Relaxed structures: LaPd2Ga

In LaPd2Ga, every Pd atom was replaced by Co, Cu or Pt. Each began in the structure of LaPd2Ga, and the atoms and the lattice relaxed within its symmetry.

LaPd2Ga (P63/mmc), relaxed in r2SCAN (VASP):
{"group": "P6_3/mmc", "cell": {"a": 4.449, "c": 9.592}, "sites": [["Ga", "2a", 0, 0, 0], ["La", "2c", "1/3", "2/3", 0.25], ["Pd", "4f", "1/3", "2/3", 0.5677]]}

LaPd2Ga (P63/mmc), relaxed in PBEsol (VASP):
{"group": "P6_3/mmc", "cell": {"a": 4.416, "c": 9.407}, "sites": [["Ga", "2a", 0, 0, 0], ["La", "2c", "1/3", "2/3", 0.25], ["Pd", "4f", "1/3", "2/3", 0.57]]}

LaPd2Ga (P63/mmc), relaxed in BEEF-vdW (VASP):
{"group": "P6_3/mmc", "cell": {"a": 4.53, "c": 9.579}, "sites": [["Ga", "2a", 0, 0, 0], ["La", "2c", "1/3", "2/3", 0.25], ["Pd", "4f", "1/3", "2/3", 0.572]]}

LaPd2Ga (P63/mmc), relaxed in BLYP (SIESTA):
{"group": "P6_3/mmc", "cell": {"a": 4.586, "c": 9.752}, "sites": [["Ga", "2a", 0, 0, 0], ["La", "2c", "1/3", "2/3", 0.25], ["Pd", "4f", "1/3", "2/3", 0.5734]]}

LaCo2Ga (P63/mmc), spin-polarized, relaxed in PBEsol (VASP):
{"group": "P6_3/mmc", "cell": {"a": 4.162, "c": 9.488}, "sites": [["Co", "4f", "1/3", "2/3", 0.5232], ["Ga", "2a", 0, 0, 0], ["La", "2c", "1/3", "2/3", 0.25]]}

LaCo2Ga (P63/mmc), spin-polarized, relaxed in BEEF-vdW (VASP):
{"group": "P6_3/mmc", "cell": {"a": 4.242, "c": 9.693}, "sites": [["Co", "4f", "1/3", "2/3", 0.5261], ["Ga", "2a", 0, 0, 0], ["La", "2c", "1/3", "2/3", 0.25]]}

LaCu2Ga (P63/mmc), relaxed in PBEsol (VASP):
{"group": "P6_3/mmc", "cell": {"a": 4.207, "c": 9.859}, "sites": [["Cu", "4f", "1/3", "2/3", 0.5491], ["Ga", "2a", 0, 0, 0], ["La", "2c", "1/3", "2/3", 0.25]]}

LaCu2Ga (P63/mmc), relaxed in BEEF-vdW (VASP):
{"group": "P6_3/mmc", "cell": {"a": 4.324, "c": 9.95}, "sites": [["Cu", "4f", "1/3", "2/3", 0.5542], ["Ga", "2a", 0, 0, 0], ["La", "2c", "1/3", "2/3", 0.25]]}

LaPt2Ga (P63/mmc), relaxed in PBEsol (VASP):
{"group": "P6_3/mmc", "cell": {"a": 4.384, "c": 9.642}, "sites": [["Ga", "2a", 0, 0, 0], ["La", "2c", "1/3", "2/3", 0.25], ["Pt", "4f", "1/3", "2/3", 0.5697]]}

LaPt2Ga (P63/mmc), relaxed in BEEF-vdW (VASP):
{"group": "P6_3/mmc", "cell": {"a": 4.48, "c": 9.811}, "sites": [["Ga", "2a", 0, 0, 0], ["La", "2c", "1/3", "2/3", 0.25], ["Pt", "4f", "1/3", "2/3", 0.5717]]}

LaPt2Ga (P63/mmc), relaxed in BLYP (SIESTA):
{"group": "P6_3/mmc", "cell": {"a": 4.548, "c": 9.92}, "sites": [["Ga", "2a", 0, 0, 0], ["La", "2c", "1/3", "2/3", 0.25], ["Pt", "4f", "1/3", "2/3", 0.5753]]}

LaCo2Ga (P63/mmc), held on the lattice of LaPd2Ga, spin-polarized, relaxed in r2SCAN (VASP):
{"group": "P6_3/mmc", "cell": {"a": 4.449, "c": 9.593}, "sites": [["Co", "4f", "1/3", "2/3", 0.5168], ["Ga", "2a", 0, 0, 0], ["La", "2c", "1/3", "2/3", 0.25]]}

LaCo2Ga (P63/mmc), held on the lattice of LaPd2Ga, spin-polarized, relaxed in PBEsol (VASP):
{"group": "P6_3/mmc", "cell": {"a": 4.416, "c": 9.407}, "sites": [["Co", "4f", "1/3", "2/3", 0.5152], ["Ga", "2a", 0, 0, 0], ["La", "2c", "1/3", "2/3", 0.25]]}

LaCo2Ga (P63/mmc), held on the lattice of LaPd2Ga, spin-polarized, relaxed in BEEF-vdW (VASP) (doubtful):
{"group": "P6_3/mmc", "cell": {"a": 4.531, "c": 9.58}, "sites": [["Co", "4f", "1/3", "2/3", 0.5187], ["Ga", "2a", 0, 0, 0], ["La", "2c", "1/3", "2/3", 0.25]]}
